Relaxed structures: YTiNbIr2

Films of YTiNbIr2 with (100) faces were cut to different thicknesses. Each has the bulk's composition, and bare surfaces. The in-plane lattice was held at the bulk's, and all atoms relaxed.

YTiNbIr2 (I-4m2), relaxed in r2SCAN+SOC:
{"group": "I-4m2", "cell": {"a": 4.34, "c": 10.519}, "sites": [["Ir", "4e", 0, 0, 0.3786], ["Nb", "2c", 0, 0.5, 0.25], ["Ti", "2d", 0, 0.5, 0.75], ["Y", "2a", 0, 0, 0]]}

The (100) surface of YTiNbIr2 (I-4m2), 4.3 Å film, relaxed in r2SCAN:
10
Lattice="10.4925 0 0 0 4.3466 0 0 0 15.156" pbc="T T F"
Nb 7.878 0 6.439
Ti 2.618 0 6.503
Ir 9.212 2.173 6.745
Ir 1.288 2.173 6.761
Y 5.235 2.173 6.834
Y 10.481 0 8.322
Ir 3.966 0 8.411
Ir 6.534 0 8.395
Nb 2.631 2.173 8.717
Ti 7.865 2.173 8.653

The (100) surface of YTiNbIr2 (I-4m2), 4.3 Å film, relaxed in PBEsol:
10
Lattice="10.4268 0 0 0 4.3148 0 0 0 15.156" pbc="T T F"
Nb 7.814 0 6.44
Ti 2.617 0 6.512
Ir 1.282 2.157 6.746
Ir 9.151 2.157 6.719
Y 5.202 2.157 6.885
Y 10.416 0 8.271
Ir 3.937 0 8.437
Ir 6.496 0 8.41
Ti 7.831 2.157 8.644
Nb 2.601 2.157 8.716

The (100) surface of YTiNbIr2 (I-4m2), 4.3 Å film, relaxed in r2SCAN+SOC:
10
Lattice="10.5181 0 0 0 4.34 0 0 0 15.156" pbc="T T F"
Nb 7.904 0 6.437
Ti 2.618 0 6.507
Ir 9.24 2.17 6.748
Ir 1.288 2.17 6.766
Y 5.246 2.17 6.83
Y 10.505 0 8.326
Ir 3.981 0 8.408
Ir 6.547 0 8.39
Ti 7.877 2.17 8.649
Nb 2.645 2.17 8.719

The (100) surface of YTiNbIr2 (I-4m2), 6.5 Å film, relaxed in r2SCAN:
15
Lattice="10.4925 0 0 0 4.3466 0 0 0 17.312" pbc="T T F"
Ti 2.605 0 6.521
Nb 7.851 0 6.452
Ir 1.288 2.173 6.599
Ir 9.201 2.173 6.63
Y 5.299 2.173 6.792
Ir 3.94 0 8.656
Ir 6.636 0 8.656
Y 10.377 0 8.656
Nb 2.556 2.173 8.656
Ti 7.944 2.173 8.656
Y 5.299 2.173 10.52
Ir 1.288 2.173 10.713
Ir 9.201 2.173 10.682
Ti 2.605 0 10.791
Nb 7.851 0 10.86

The (100) surface of YTiNbIr2 (I-4m2), 6.5 Å film, relaxed in PBEsol:
15
Lattice="10.4268 0 0 0 4.3148 0 0 0 17.312" pbc="T T F"
Ti 2.594 0 6.529
Nb 7.796 0 6.463
Ir 1.278 2.157 6.608
Ir 9.142 2.157 6.639
Y 5.262 2.157 6.805
Ir 3.926 0 8.656
Ir 6.586 0 8.656
Y 10.321 0 8.656
Nb 2.547 2.157 8.656
Ti 7.889 2.157 8.656
Y 5.262 2.157 10.507
Ir 1.278 2.157 10.704
Ir 9.142 2.157 10.673
Ti 2.594 0 10.783
Nb 7.796 0 10.849

The (100) surface of YTiNbIr2 (I-4m2), 6.5 Å film, relaxed in r2SCAN+SOC:
15
Lattice="10.5181 0 0 0 4.34 0 0 0 17.312" pbc="T T F"
Ti 2.604 0 6.521
Nb 7.875 0 6.46
Ir 1.28 2.17 6.603
Ir 9.231 2.17 6.628
Y 5.31 2.17 6.794
Ir 3.956 0 8.656
Ir 6.642 0 8.656
Y 10.416 0 8.656
Nb 2.566 2.17 8.656
Ti 7.967 2.17 8.656
Y 5.31 2.17 10.518
Ir 1.28 2.17 10.709
Ir 9.231 2.17 10.684
Ti 2.604 0 10.791
Nb 7.875 0 10.852

The (100) surface of YTiNbIr2 (I-4m2), 8.6 Å film, relaxed in r2SCAN:
20
Lattice="10.4925 0 0 0 4.3466 0 0 0 19.468" pbc="T T F"
Ti 2.578 0 6.459
Nb 7.865 0 6.462
Ir 1.248 2.173 6.613
Ir 9.189 2.173 6.67
Y 5.315 2.173 6.793
Ir 3.958 0 8.539
Ir 6.584 0 8.601
Y 10.456 0 8.594
Nb 2.594 2.173 8.609
Ti 7.923 2.173 8.674
Ti 2.677 0 10.794
Nb 7.84 0 10.859
Ir 1.337 2.173 10.867
Y 5.209 2.173 10.874
Ir 9.205 2.173 10.929
Y 0.068 0 12.675
Ir 3.942 0 12.798
Ir 6.494 0 12.854
Nb 2.618 2.173 13.006
Ti 7.824 2.173 13.009

The (100) surface of YTiNbIr2 (I-4m2), 8.6 Å film, relaxed in PBEsol:
20
Lattice="10.4268 0 0 0 4.3148 0 0 0 19.468" pbc="T T F"
Ti 2.572 0 6.481
Nb 7.81 0 6.475
Ir 1.245 2.157 6.623
Ir 9.131 2.157 6.674
Y 5.273 2.157 6.836
Ir 3.933 0 8.563
Ir 6.542 0 8.607
Y 10.391 0 8.584
Nb 2.577 2.157 8.623
Ti 7.872 2.157 8.676
Ti 2.658 0 10.792
Nb 7.791 0 10.845
Ir 1.329 2.157 10.861
Y 5.178 2.157 10.884
Ir 9.147 2.157 10.905
Y 0.059 0 12.632
Ir 3.918 0 12.794
Ir 6.458 0 12.845
Nb 2.597 2.157 12.993
Ti 7.786 2.157 12.987

The (100) surface of YTiNbIr2 (I-4m2), 8.6 Å film, relaxed in r2SCAN+SOC:
20
Lattice="10.5181 0 0 0 4.34 0 0 0 19.468" pbc="T T F"
Ti 2.582 0 6.468
Nb 7.89 0 6.462
Ir 1.246 2.17 6.626
Ir 9.221 2.17 6.673
Y 5.322 2.17 6.8
Ir 3.979 0 8.545
Ir 6.586 0 8.594
Y 10.483 0 8.587
Nb 2.602 2.17 8.618
Ti 7.94 2.17 8.669
Ti 2.681 0 10.799
Nb 7.861 0 10.85
Ir 1.327 2.17 10.874
Y 5.224 2.17 10.881
Ir 9.238 2.17 10.923
Y 0.063 0 12.668
Ir 3.961 0 12.795
Ir 6.505 0 12.842
Nb 2.631 2.17 13.006
Ti 7.841 2.17 13
